Relaxed structures: Mg4SnPbO8

One point defect at a time was put into Mg4SnPbO8: O vacancy (next to 3 Mg and 1 Pb); Mg vacancy. The perfect cell has 28 atoms. Its lattice was held, and the atoms relaxed.

A neutral O vacancy (next to 3 Mg and 1 Pb) in Mg4SnPbO8 (F-43m), 28-atom cell, relaxed in PBE (VASP):
27
Lattice="0 -4.3765 -4.3765 0 -4.3765 4.3765 -8.7531 0 0" pbc="T T T"
O -5.378 -3.391 -3.326
O -1.288 -3.219 -3.104
O -1.288 -1.272 -1.157
O -5.595 -5.611 -1.141
Mg -7.611 -5.485 -1.051
Mg -0.903 -3.278 -1.099
O -1.055 -5.372 -1.016
O -7.662 -3.339 -1.037
O -5.378 -1.05 -0.986
Pb -4.22 -4.224 -0.153
Pb -0.036 -0.038 0.038
Mg -3.311 -7.6 0.913
O -1.055 -3.36 0.996
O -3.345 -0.982 0.982
Mg -1.163 -5.492 1.116
O -7.786 -5.444 1.068
Mg -7.611 -3.326 1.109
O -5.595 -3.235 1.235
O -7.584 -1.238 1.238
Mg -5.481 -1.159 1.159
O -3.224 -5.661 1.285
Sn -2.168 -2.129 2.129
Sn -6.508 -6.543 2.166
Mg -3.311 -5.289 3.223
O -7.609 -3.205 3.205
Mg -5.504 -3.266 3.266
O -3.326 -3.281 3.281

A neutral Mg vacancy in Mg4SnPbO8 (F-43m), 28-atom cell, spin-polarized, relaxed in PBE (VASP):
27
Lattice="0 -4.3765 -4.3765 0 -4.3765 4.3765 -8.7531 0 0" pbc="T T T"
Mg -3.297 -3.328 -3.285
O -1.197 -3.161 -3.16
O -3.189 -3.167 -1.21
O -1.197 -1.217 -1.216
Mg -7.665 -5.46 -1.116
Mg -1.09 -3.282 -1.095
O -5.618 -5.657 -0.982
O -1.034 -5.39 -1.017
O -7.703 -3.334 -1.043
Mg -3.297 -1.092 -1.048
Pb -4.286 -4.404 0.028
Pb -0.015 -0.006 0.006
O -5.386 -7.505 0.952
O -7.792 -5.375 0.998
O -1.034 -3.36 1.013
O -3.205 -1.007 1.007
Mg -1.091 -5.468 1.091
Mg -7.665 -3.261 1.083
O -3.12 -5.61 1.233
O -7.64 -1.233 1.233
O -5.618 -3.395 1.281
Sn -6.639 -6.519 2.142
Sn -2.163 -2.192 2.192
O -5.386 -5.328 3.129
O -7.569 -3.172 3.172
Mg -5.472 -3.303 3.303
O -3.332 -3.345 3.345
